Computed properties of Ti5CN4 (Immm)

The starting structure is that of TiN (Fm-3m), with 1/5 of the N replaced by C in one ordered arrangement.

The geometry is from PBE (Quantum ESPRESSO, 40 Ry cutoff) under symmetry constraints. Values from the machine-learned potential SevenNet-0 follow a separate relaxation.

Computing times, on virtual CPUs of a shared server
Method | k-points | One run
PBE (Quantum ESPRESSO) | 11×11×11 | 3.9 min on 8 CPUs
SevenNet-0 | n/a | under 1 s on 1 CPU
One run is the wall time to compute the 10-atom cell from scratch, at fixed geometry with those k-points, plus any analysis of its bands, orbitals and charges, which differs between methods.

The density of states is a broadened average over interpolated bands, and can be 20% or more from the value at the Fermi level itself. The formation energy's elemental references include diamond-cubic C.

The crystal is orthorhombic (Immm). Its primitive cell in POSCAR format:
Ti5CN4
1.0
-3.0139 0 0
0 4.2594 0
1.507 -2.1297 -7.5465
C N Ti
1 4 5
Direct
0.5 0 0
0.8993 0.3993 0.7987
0.7011 0.2011 0.4023
0.2989 0.7989 0.5977
0.1007 0.6007 0.2013
0.0992 0.0992 0.1984
0.9008 0.9008 0.8016
0.6998 0.6998 0.3996
0.5 0.5 0
0.3002 0.3002 0.6004

At 0 K, SevenNet-0 finds no imaginary vibration in a supercell of 80 atoms.

Formation energy (eV/atom): PBE gives −1.591, SevenNet-0 gives −1.635
Volume per atom (Å³): PBE gives 9.69, SevenNet-0 gives 9.71
Bulk modulus (GPa): SevenNet-0 gives 285
Density of states at E_F (states/eV per atom): PBE gives 0.38

It has no band gap in PBE, and the states at the Fermi level are mainly Ti d.

A sample of this composition has been made, with a cell that fits Fm-3m (Kickinger, 2018).